Relaxed structures: HfZrO4

A uniaxial stress strained HfZrO4 along [100]. Positive strain is tensile. Indices refer to the conventional cell of the ordered crystal (Pmn21). The atoms and the rest of the lattice relaxed, so that the only stress is the imposed one.

HfZrO4 (Pmn21), -3% uniaxial strain along [100], relaxed in r2SCAN:
{"group": "Pmn2_1", "cell": {"a": 3.233, "b": 5.601, "c": 6.535}, "sites": [["Hf", "2a", 0, 0.5039, 0.1136], ["O", "2a", 0, 0.2752, 0.8391], ["O", "2a", 0, 0.3932, 0.4269], ["O", "2a", 0, 0.7733, 0.6619], ["O", "2a", 0, 0.8892, 0.0736], ["Zr", "2a", 0, 0.005, 0.385]]}

HfZrO4 (Pmn21), -3% uniaxial strain along [100], relaxed in PBEsol:
{"group": "Pmn2_1", "cell": {"a": 3.207, "b": 5.581, "c": 6.52}, "sites": [["Hf", "2a", 0, 0.505, 0.116], ["O", "2a", 0, 0.2759, 0.8381], ["O", "2a", 0, 0.393, 0.4276], ["O", "2a", 0, 0.774, 0.6623], ["O", "2a", 0, 0.8902, 0.0729], ["Zr", "2a", 0, 0.0057, 0.383]]}

HfZrO4 (Pmn21), -1.5% uniaxial strain along [100], relaxed in r2SCAN:
{"group": "Pmn2_1", "cell": {"a": 3.283, "b": 5.579, "c": 6.508}, "sites": [["Hf", "2a", 0, 0.5026, 0.1106], ["O", "2a", 0, 0.2743, 0.8401], ["O", "2a", 0, 0.3927, 0.4256], ["O", "2a", 0, 0.7731, 0.6613], ["O", "2a", 0, 0.888, 0.0747], ["Zr", "2a", 0, 0.0039, 0.3876]]}

HfZrO4 (Pmn21), -1.5% uniaxial strain along [100], relaxed in PBEsol:
{"group": "Pmn2_1", "cell": {"a": 3.257, "b": 5.56, "c": 6.49}, "sites": [["Hf", "2a", 0, 0.5038, 0.1131], ["O", "2a", 0, 0.2753, 0.839], ["O", "2a", 0, 0.3925, 0.4266], ["O", "2a", 0, 0.7738, 0.6618], ["O", "2a", 0, 0.8892, 0.0738], ["Zr", "2a", 0, 0.0047, 0.3856]]}

HfZrO4 (Pmn21), +1.5% uniaxial strain along [100], relaxed in r2SCAN:
{"group": "Pmn2_1", "cell": {"a": 3.383, "b": 5.538, "c": 6.461}, "sites": [["Hf", "2a", 0, 0.5001, 0.105], ["O", "2a", 0, 0.2715, 0.8419], ["O", "2a", 0, 0.3918, 0.4231], ["O", "2a", 0, 0.7716, 0.6602], ["O", "2a", 0, 0.8859, 0.077], ["Zr", "2a", 0, 0.0019, 0.3928]]}

HfZrO4 (Pmn21), +1.5% uniaxial strain along [100], relaxed in PBEsol:
{"group": "Pmn2_1", "cell": {"a": 3.356, "b": 5.52, "c": 6.439}, "sites": [["Hf", "2a", 0, 0.5015, 0.1077], ["O", "2a", 0, 0.273, 0.8404], ["O", "2a", 0, 0.3916, 0.4245], ["O", "2a", 0, 0.7726, 0.661], ["O", "2a", 0, 0.8875, 0.0757], ["Zr", "2a", 0, 0.0027, 0.3906]]}

HfZrO4 (Pmn21), +3% uniaxial strain along [100], relaxed in r2SCAN:
{"group": "Pmn2_1", "cell": {"a": 3.433, "b": 5.519, "c": 6.442}, "sites": [["Hf", "2a", 0, 0.4989, 0.1023], ["O", "2a", 0, 0.2697, 0.8426], ["O", "2a", 0, 0.3913, 0.4218], ["O", "2a", 0, 0.7703, 0.6597], ["O", "2a", 0, 0.8849, 0.0783], ["Zr", "2a", 0, 0.0009, 0.3953]]}

HfZrO4 (Pmn21), +3% uniaxial strain along [100], relaxed in PBEsol:
{"group": "Pmn2_1", "cell": {"a": 3.406, "b": 5.5, "c": 6.416}, "sites": [["Hf", "2a", 0, 0.5004, 0.105], ["O", "2a", 0, 0.2714, 0.841], ["O", "2a", 0, 0.3913, 0.4233], ["O", "2a", 0, 0.7714, 0.6606], ["O", "2a", 0, 0.8866, 0.0768], ["Zr", "2a", 0, 0.0017, 0.3932]]}

HfZrO4 (Pmn21), +3% uniaxial strain along [100], other dimensions held, relaxed in r2SCAN:
{"group": "Pmn2_1", "cell": {"a": 3.433, "b": 5.558, "c": 6.484}, "sites": [["Hf", "2a", 0, 0.498, 0.1013], ["O", "2a", 0, 0.268, 0.8443], ["O", "2a", 0, 0.3913, 0.421], ["O", "2a", 0, 0.7696, 0.6585], ["O", "2a", 0, 0.884, 0.079], ["Zr", "2a", 0, 0.0005, 0.3959]]}

HfZrO4 (Pmn21), +3% uniaxial strain along [100], other dimensions held, relaxed in PBEsol:
{"group": "Pmn2_1", "cell": {"a": 3.406, "b": 5.539, "c": 6.463}, "sites": [["Hf", "2a", 0, 0.4996, 0.1042], ["O", "2a", 0, 0.2699, 0.8427], ["O", "2a", 0, 0.391, 0.4225], ["O", "2a", 0, 0.7705, 0.6593], ["O", "2a", 0, 0.8858, 0.0776], ["Zr", "2a", 0, 0.0013, 0.3937]]}
